Zr4AuHgC2 (P-6m2)

Zr4AuHgC2 was modelled from Hf4AuZnC2 (P-6m2) by replacing Zn by Hg, then replacing Hf by Zr.

r2SCAN: meta-GGA DFT (VASP), gave the structure
PBEsol: plane-wave DFT (VASP), relaxed for itself
PET-OMAD-S: machine-learned potential, relaxed for itself
WC: plane-wave DFT with the Wu-Cohen GGA (GPAW), at the r2SCAN geometry

Computing times, on virtual CPUs of a shared Intel Xeon server
Method | k-points | One run
r2SCAN (VASP) | 13×13×3 | not given
r2SCAN (GPAW) | 13×13×3 | 1.9 min on 8 CPUs
PBEsol (VASP) | 13×13×3 | not given
WC (GPAW) | 13×13×3 | 2.3 min on 2 CPUs
MS-B86bl (VASP) | 13×13×3 | not given
PET-OMAD-S | n/a | under 1 s on 1 CPU
One run is the wall time to compute the 8-atom cell from scratch, at fixed geometry with those k-points, plus any analysis of its bands, orbitals and charges, which differs between methods.

The formation energy's elemental references include diamond-cubic C. The density of states is a broadened average over interpolated bands, and can be 20% or more from the value at the Fermi level itself.

{"space_group": "P-6m2 (No. 187)", "abc_angstrom": [3.347, 3.347, 14.435], "angles": [90, 90, 120], "sites": [["C", "2h", 0.3333, 0.6667, 0.2442], ["Hg", "1b", 0, 0, 0.5], ["Zr", "2i", 0.6667, 0.3333, 0.3304], ["Zr", "2g", 0, 0, 0.1538], ["Au", "1e", 0.6667, 0.3333, 0]]}

At 0 K, PET-OMAD-S finds no imaginary vibration in a supercell of 32 atoms.

Method | Formation energy (eV/atom) | Volume per atom (Å³) | Bulk modulus (GPa) | Density of states at E_F (states/eV per atom)
r2SCAN | −0.776 | 17.51 | n/a | 0.57
PBEsol | −0.714 | 17.00 | n/a | 0.62
PET-OMAD-S | −0.743 | 17.00 | 125 | n/a
WC | n/a | n/a | n/a | 0.64

It has no band gap in r2SCAN, and the states at the Fermi level are mainly Zr d.